Relaxed structures: CuH

In CuH, one Cu atom in 18 was replaced by Pt, Hg or Pb. All runs used one cell of 36 atoms, in which the atoms and the lattice relaxed.

Pt substituting for Cu in CuH (P63mc), 1 in 18, relaxed in PBEsol (GPAW):
{"group": "R3m", "cell": {"a": 8.571, "c": 13.412}, "sites": [["Cu", "3a", 0, 0, 0.5579], ["Cu", "3a", 0, 0, 0.8799], ["Cu", "9b", 0.2149, 0.1074, 0.0526], ["Cu", "9b", 0.2154, 0.4308, 0.0482], ["Cu", "9b", 0.2204, 0.1102, 0.7251], ["Cu", "18c", 0.0126, 0.3408, 0.222], ["H", "3a", 0, 0, 0.0046], ["H", "3a", 0, 0, 0.3549], ["H", "3a", 0, 0, 0.6856], ["H", "9b", 0.2111, 0.1055, 0.5081], ["H", "9b", 0.2173, 0.4345, 0.8501], ["H", "9b", 0.2193, 0.4387, 0.5191], ["H", "18c", 0.0038, 0.3424, 0.3506], ["Pt", "3a", 0, 0, 0.2218]]}

Hg substituting for Cu in CuH (P63mc), 1 in 18, relaxed in PBEsol (GPAW):
{"group": "R3m", "cell": {"a": 8.363, "c": 14.406}, "sites": [["Cu", "3a", 0, 0, 0.5524], ["Cu", "3a", 0, 0, 0.9137], ["Cu", "9b", 0.2111, 0.4223, 0.7118], ["Cu", "9b", 0.2144, 0.4289, 0.0717], ["Cu", "9b", 0.2188, 0.4375, 0.3797], ["Cu", "18c", 0.0187, 0.3513, 0.5471], ["H", "3a", 0, 0, 0.036], ["H", "3a", 0, 0, 0.416], ["H", "3a", 0, 0, 0.6806], ["H", "9b", 0.1927, 0.0964, 0.8376], ["H", "9b", 0.2144, 0.4288, 0.1946], ["H", "9b", 0.2159, 0.4317, 0.8316], ["H", "18c", 0.0134, 0.3429, 0.0053], ["Hg", "3a", 0, 0, 0.2558]]}

Pb substituting for Cu in CuH (P63mc), 1 in 18, relaxed in PBEsol (GPAW):
{"group": "R3m", "cell": {"a": 8.405, "c": 14.576}, "sites": [["Cu", "3a", 0, 0, 0.5701], ["Cu", "3a", 0, 0, 0.916], ["Cu", "9b", 0.2098, 0.4195, 0.7091], ["Cu", "9b", 0.2101, 0.4203, 0.3743], ["Cu", "9b", 0.2175, 0.435, 0.0833], ["Cu", "18c", 0.0291, 0.3528, 0.5485], ["H", "3a", 0, 0, 0.0378], ["H", "3a", 0, 0, 0.3973], ["H", "3a", 0, 0, 0.6931], ["H", "9b", 0.1866, 0.0933, 0.8329], ["H", "9b", 0.1915, 0.383, 0.825], ["H", "9b", 0.2147, 0.4294, 0.2022], ["H", "18c", 0.0291, 0.3468, 0.0046], ["Pb", "3a", 0, 0, 0.2371]]}
